Relaxed structures: WMo

One point defect at a time was put into WMo: Mo vacancy; W vacancy; Mo-on-W antisite. The perfect cell has 32 atoms. Its lattice was held, and the atoms relaxed.

WMo (Pm-3m), relaxed in r2SCAN (our DFT code):
{"group": "Pm-3m", "cell": {"a": 3.159}, "sites": [["Mo", "1a", 0, 0, 0], ["W", "1b", 0.5, 0.5, 0.5]]}

WMo (Pm-3m), relaxed in PBEsol+SOC (our DFT code):
{"group": "Pm-3m", "cell": {"a": 3.142}, "sites": [["Mo", "1a", 0, 0, 0], ["W", "1b", 0.5, 0.5, 0.5]]}

WMo (Pm-3m), relaxed in r2SCAN+SOC (our DFT code):
{"group": "Pm-3m", "cell": {"a": 3.159}, "sites": [["Mo", "1a", 0, 0, 0], ["W", "1b", 0.5, 0.5, 0.5]]}

A neutral Mo vacancy in WMo (Pm-3m), 32-atom cell, relaxed in r2SCAN (our DFT code):
{"group": "Fm-3m", "cell": {"a": 12.635}, "sites": [["Mo", "4b", 0, 0, 0.5], ["Mo", "8c", 0.25, 0.25, 0.25], ["Mo", "24d", 0, 0.25, 0.25], ["Mo", "24e", 0, 0, 0.2478], ["W", "32f", 0.124, 0.124, 0.124], ["W", "32f", 0.1249, 0.1249, 0.3751]]}

A neutral Mo vacancy in WMo (Pm-3m), 32-atom cell, relaxed in PBEsol (Quantum ESPRESSO):
{"group": "Fm-3m", "cell": {"a": 12.557}, "sites": [["Mo", "4b", 0, 0, 0.5], ["Mo", "8c", 0.25, 0.25, 0.25], ["Mo", "24d", 0, 0.25, 0.25], ["Mo", "24e", 0, 0, 0.248], ["W", "32f", 0.124, 0.124, 0.124], ["W", "32f", 0.1248, 0.1248, 0.3752]]}

A neutral Mo vacancy in WMo (Pm-3m), 32-atom cell, relaxed in PBEsol+SOC (our DFT code):
{"group": "Fm-3m", "cell": {"a": 12.566}, "sites": [["Mo", "4b", 0, 0, 0.5], ["Mo", "8c", 0.25, 0.25, 0.25], ["Mo", "24d", 0, 0.25, 0.25], ["Mo", "24e", 0, 0, 0.2482], ["W", "32f", 0.1239, 0.1239, 0.1239], ["W", "32f", 0.1248, 0.1248, 0.3752]]}

A neutral Mo vacancy in WMo (Pm-3m), 32-atom cell, relaxed in r2SCAN+SOC (our DFT code):
{"group": "Fm-3m", "cell": {"a": 12.637}, "sites": [["Mo", "4b", 0, 0, 0.5], ["Mo", "8c", 0.25, 0.25, 0.25], ["Mo", "24d", 0, 0.25, 0.25], ["Mo", "24e", 0, 0, 0.248], ["W", "32f", 0.1239, 0.1239, 0.1239], ["W", "32f", 0.1249, 0.1249, 0.3751]]}

A neutral W vacancy in WMo (Pm-3m), 32-atom cell, relaxed in r2SCAN (our DFT code):
{"group": "Fm-3m", "cell": {"a": 12.635}, "sites": [["Mo", "32f", 0.1244, 0.1244, 0.1244], ["Mo", "32f", 0.1246, 0.1246, 0.3754], ["W", "4b", 0, 0, 0.5], ["W", "8c", 0.25, 0.25, 0.25], ["W", "24d", 0, 0.25, 0.25], ["W", "24e", 0, 0, 0.2477]]}

A neutral W vacancy in WMo (Pm-3m), 32-atom cell, relaxed in PBEsol (Quantum ESPRESSO):
{"group": "Fm-3m", "cell": {"a": 12.557}, "sites": [["Mo", "32f", 0.1242, 0.1242, 0.1242], ["Mo", "32f", 0.1246, 0.1246, 0.3754], ["W", "4b", 0, 0, 0.5], ["W", "8c", 0.25, 0.25, 0.25], ["W", "24d", 0, 0.25, 0.25], ["W", "24e", 0, 0, 0.2477]]}

A neutral W vacancy in WMo (Pm-3m), 32-atom cell, relaxed in PBEsol+SOC (our DFT code):
{"group": "Fm-3m", "cell": {"a": 12.566}, "sites": [["Mo", "32f", 0.1243, 0.1243, 0.1243], ["Mo", "32f", 0.1246, 0.1246, 0.3754], ["W", "4b", 0, 0, 0.5], ["W", "8c", 0.25, 0.25, 0.25], ["W", "24d", 0, 0.25, 0.25], ["W", "24e", 0, 0, 0.2479]]}

A neutral W vacancy in WMo (Pm-3m), 32-atom cell, relaxed in r2SCAN+SOC (our DFT code):
{"group": "Fm-3m", "cell": {"a": 12.637}, "sites": [["Mo", "32f", 0.1244, 0.1244, 0.1244], ["Mo", "32f", 0.1247, 0.1247, 0.3753], ["W", "4b", 0, 0, 0.5], ["W", "8c", 0.25, 0.25, 0.25], ["W", "24d", 0, 0.25, 0.25], ["W", "24e", 0, 0, 0.2478]]}

A neutral Mo-on-W antisite in WMo (Pm-3m), 32-atom cell, relaxed in r2SCAN (our DFT code):
{"group": "Fm-3m", "cell": {"a": 12.635}, "sites": [["Mo", "4a", 0, 0, 0], ["Mo", "32f", 0.1249, 0.1249, 0.1249], ["Mo", "32f", 0.125, 0.125, 0.375], ["W", "4b", 0, 0, 0.5], ["W", "8c", 0.25, 0.25, 0.25], ["W", "24d", 0, 0.25, 0.25], ["W", "24e", 0, 0, 0.2501]]}

A neutral Mo-on-W antisite in WMo (Pm-3m), 32-atom cell, relaxed in PBEsol (Quantum ESPRESSO):
{"group": "Fm-3m", "cell": {"a": 12.557}, "sites": [["Mo", "4a", 0, 0, 0], ["Mo", "32f", 0.1249, 0.1249, 0.1249], ["Mo", "32f", 0.125, 0.125, 0.375], ["W", "4b", 0, 0, 0.5], ["W", "8c", 0.25, 0.25, 0.25], ["W", "24d", 0, 0.25, 0.25], ["W", "24e", 0, 0, 0.25]]}

A neutral Mo-on-W antisite in WMo (Pm-3m), 32-atom cell, relaxed in PBEsol+SOC (our DFT code):
{"group": "Fm-3m", "cell": {"a": 12.566}, "sites": [["Mo", "4a", 0, 0, 0], ["Mo", "32f", 0.1249, 0.1249, 0.1249], ["Mo", "32f", 0.125, 0.125, 0.375], ["W", "4b", 0, 0, 0.5], ["W", "8c", 0.25, 0.25, 0.25], ["W", "24d", 0, 0.25, 0.25], ["W", "24e", 0, 0, 0.25]]}

A neutral Mo-on-W antisite in WMo (Pm-3m), 32-atom cell, relaxed in r2SCAN+SOC (our DFT code):
{"group": "Fm-3m", "cell": {"a": 12.637}, "sites": [["Mo", "4a", 0, 0, 0], ["Mo", "32f", 0.1249, 0.1249, 0.1249], ["Mo", "32f", 0.125, 0.125, 0.375], ["W", "4b", 0, 0, 0.5], ["W", "8c", 0.25, 0.25, 0.25], ["W", "24d", 0, 0.25, 0.25], ["W", "24e", 0, 0, 0.2501]]}
